Relaxed structures: AgCuAl

Hydrostatic pressure was applied to AgCuAl. The atoms and the lattice relaxed at each pressure.

AgCuAl (P3m1), relaxed in r2SCAN (our DFT code):
{"group": "P3m1", "cell": {"a": 2.813, "c": 6.462}, "sites": [["Ag", "1c", "2/3", "1/3", 0.3375], ["Al", "1a", 0, 0, 0.9828], ["Cu", "1b", "1/3", "2/3", 0.6797]]}

AgCuAl (P3m1), relaxed in LDA (GPAW):
{"group": "P3m1", "cell": {"a": 2.781, "c": 6.311}, "sites": [["Ag", "1c", "2/3", "1/3", 0.3376], ["Al", "1a", 0, 0, 0.9838], ["Cu", "1b", "1/3", "2/3", 0.6787]]}

AgCuAl (P3m1), at 3 GPa, relaxed in r2SCAN (our DFT code):
{"group": "P3m1", "cell": {"a": 2.79, "c": 6.412}, "sites": [["Ag", "1c", "2/3", "1/3", 0.3373], ["Al", "1a", 0, 0, 0.9832], ["Cu", "1b", "1/3", "2/3", 0.6795]]}

AgCuAl (P3m1), at 3 GPa, relaxed in PBEsol (our DFT code):
{"group": "P3m1", "cell": {"a": 2.783, "c": 6.351}, "sites": [["Ag", "1c", "2/3", "1/3", 0.337], ["Al", "1a", 0, 0, 0.9841], ["Cu", "1b", "1/3", "2/3", 0.6789]]}

AgCuAl (P3m1), at 3 GPa, relaxed in LDA (GPAW):
{"group": "P3m1", "cell": {"a": 2.76, "c": 6.27}, "sites": [["Ag", "1c", "2/3", "1/3", 0.3373], ["Al", "1a", 0, 0, 0.984], ["Cu", "1b", "1/3", "2/3", 0.6786]]}

AgCuAl (P3m1), at 6 GPa, relaxed in r2SCAN (our DFT code):
{"group": "P3m1", "cell": {"a": 2.77, "c": 6.367}, "sites": [["Ag", "1c", "2/3", "1/3", 0.3371], ["Al", "1a", 0, 0, 0.9835], ["Cu", "1b", "1/3", "2/3", 0.6794]]}

AgCuAl (P3m1), at 6 GPa, relaxed in PBEsol (our DFT code):
{"group": "P3m1", "cell": {"a": 2.763, "c": 6.31}, "sites": [["Ag", "1c", "2/3", "1/3", 0.3368], ["Al", "1a", 0, 0, 0.9844], ["Cu", "1b", "1/3", "2/3", 0.6788]]}

AgCuAl (P3m1), at 6 GPa, relaxed in LDA (GPAW):
{"group": "P3m1", "cell": {"a": 2.741, "c": 6.235}, "sites": [["Ag", "1c", "2/3", "1/3", 0.3371], ["Al", "1a", 0, 0, 0.9843], ["Cu", "1b", "1/3", "2/3", 0.6786]]}

AgCuAl (P3m1), at 9 GPa, relaxed in r2SCAN (our DFT code):
{"group": "P3m1", "cell": {"a": 2.751, "c": 6.327}, "sites": [["Ag", "1c", "2/3", "1/3", 0.337], ["Al", "1a", 0, 0, 0.9837], ["Cu", "1b", "1/3", "2/3", 0.6793]]}

AgCuAl (P3m1), at 9 GPa, relaxed in PBEsol (our DFT code):
{"group": "P3m1", "cell": {"a": 2.745, "c": 6.273}, "sites": [["Ag", "1c", "2/3", "1/3", 0.3366], ["Al", "1a", 0, 0, 0.9846], ["Cu", "1b", "1/3", "2/3", 0.6788]]}

AgCuAl (P3m1), at 9 GPa, relaxed in LDA (GPAW):
{"group": "P3m1", "cell": {"a": 2.724, "c": 6.202}, "sites": [["Ag", "1c", "2/3", "1/3", 0.337], ["Al", "1a", 0, 0, 0.9844], ["Cu", "1b", "1/3", "2/3", 0.6786]]}
